Relaxed structures: LaTiPt2Zn

Films of LaTiPt2Zn with (100) faces were cut to different thicknesses. Each has the bulk's composition, and bare surfaces. The in-plane lattice was held at the bulk's, and all atoms relaxed.

LaTiPt2Zn (I-4m2), relaxed in PBEsol (VASP):
{"group": "I-4m2", "cell": {"a": 4.027, "c": 11.892}, "sites": [["La", "2a", 0, 0, 0], ["Pt", "4e", 0, 0, 0.3866], ["Ti", "2d", 0, 0.5, 0.75], ["Zn", "2c", 0, 0.5, 0.25]]}

The (100) surface of LaTiPt2Zn (I-4m2), 4.0 Å film, relaxed in r2SCAN (VASP):
10
Lattice="4.0655 0 0 0 12.0045 0 0 0 15.0136" pbc="T T F"
Zn 0 2.871 6.53
Ti 0 9.148 6.532
La 2.033 5.993 6.638
Pt 2.033 10.649 6.662
Pt 2.033 1.351 6.766
Pt 0 7.353 8.248
Pt 0 4.647 8.352
La 0 11.995 8.376
Ti 2.033 3.146 8.481
Zn 2.033 8.873 8.483

The (100) surface of LaTiPt2Zn (I-4m2), 4.0 Å film, relaxed in PBEsol (VASP):
10
Lattice="4.0272 0 0 0 11.8915 0 0 0 15.0136" pbc="T T F"
Zn 0 2.877 6.54
Ti 0 9.041 6.555
Pt 2.014 10.557 6.605
Pt 2.014 1.34 6.72
La 2.014 5.913 6.698
Pt 0 7.286 8.294
La 0 11.859 8.315
Pt 0 4.611 8.408
Ti 2.014 3.095 8.459
Zn 2.014 8.823 8.474

The (100) surface of LaTiPt2Zn (I-4m2), 6.0 Å film, relaxed in r2SCAN (VASP):
15
Lattice="4.0655 0 0 0 12.0045 0 0 0 17.0272" pbc="T T F"
Pt 2.033 1.407 6.506
Zn 0 2.886 6.463
Pt 2.033 10.73 6.563
La 2.033 5.947 6.694
Ti 0 9.242 6.861
Ti 2.033 2.859 8.514
Pt 0 4.502 8.514
Pt 0 7.282 8.514
Zn 2.033 8.975 8.514
La 0 11.994 8.514
Ti 0 9.242 10.166
La 2.033 5.947 10.333
Pt 2.033 1.407 10.522
Pt 2.033 10.73 10.464
Zn 0 2.886 10.564

The (100) surface of LaTiPt2Zn (I-4m2), 6.0 Å film, relaxed in PBEsol (VASP):
15
Lattice="4.0272 0 0 0 11.8915 0 0 0 17.0272" pbc="T T F"
Pt 2.014 1.376 6.528
Zn 0 2.867 6.491
Pt 2.014 10.619 6.585
La 2.014 5.91 6.7
Ti 0 9.129 6.821
Ti 2.014 2.84 8.514
Pt 0 4.496 8.514
Pt 0 7.223 8.514
Zn 2.014 8.892 8.514
La 0 11.88 8.514
Ti 0 9.129 10.206
La 2.014 5.91 10.327
Pt 2.014 10.619 10.442
Pt 2.014 1.376 10.5
Zn 0 2.867 10.536

The (100) surface of LaTiPt2Zn (I-4m2), 8.1 Å film, relaxed in r2SCAN (VASP):
20
Lattice="4.0655 0 0 0 12.0045 0 0 0 19.0407" pbc="T T F"
Zn 0 2.819 6.464
Pt 2.033 1.334 6.576
La 2.033 6.057 6.594
Pt 2.033 10.665 6.609
Ti 0 9.178 6.72
Pt 0 4.624 8.291
Pt 0 7.379 8.427
Ti 2.033 2.963 8.462
La 0 11.973 8.564
Zn 2.033 9.033 8.652
Zn 0 3.031 10.389
La 2.033 5.971 10.476
Pt 2.033 1.376 10.613
Ti 0 8.965 10.579
Pt 2.033 10.627 10.75
Ti 2.033 3.175 12.321
La 0 0.055 12.446
Pt 0 4.662 12.432
Pt 0 7.337 12.465
Zn 2.033 8.821 12.577

The (100) surface of LaTiPt2Zn (I-4m2), 8.1 Å film, relaxed in PBEsol (VASP):
20
Lattice="4.0272 0 0 0 11.8915 0 0 0 19.0407" pbc="T T F"
Zn 0 2.785 6.469
Pt 2.014 1.291 6.575
La 2.014 6.056 6.641
Pt 2.014 10.54 6.628
Ti 0 9.067 6.777
Pt 0 4.604 8.272
Ti 2.014 2.95 8.423
Pt 0 7.298 8.495
La 0 11.853 8.537
Zn 2.014 8.958 8.698
Zn 0 3.012 10.343
Pt 2.014 1.352 10.546
La 2.014 5.907 10.503
Ti 0 8.895 10.617
Pt 2.014 10.549 10.769
Ti 2.014 3.122 12.264
La 0 0.111 12.399
Pt 0 4.594 12.413
Pt 0 7.237 12.466
Zn 2.014 8.731 12.572
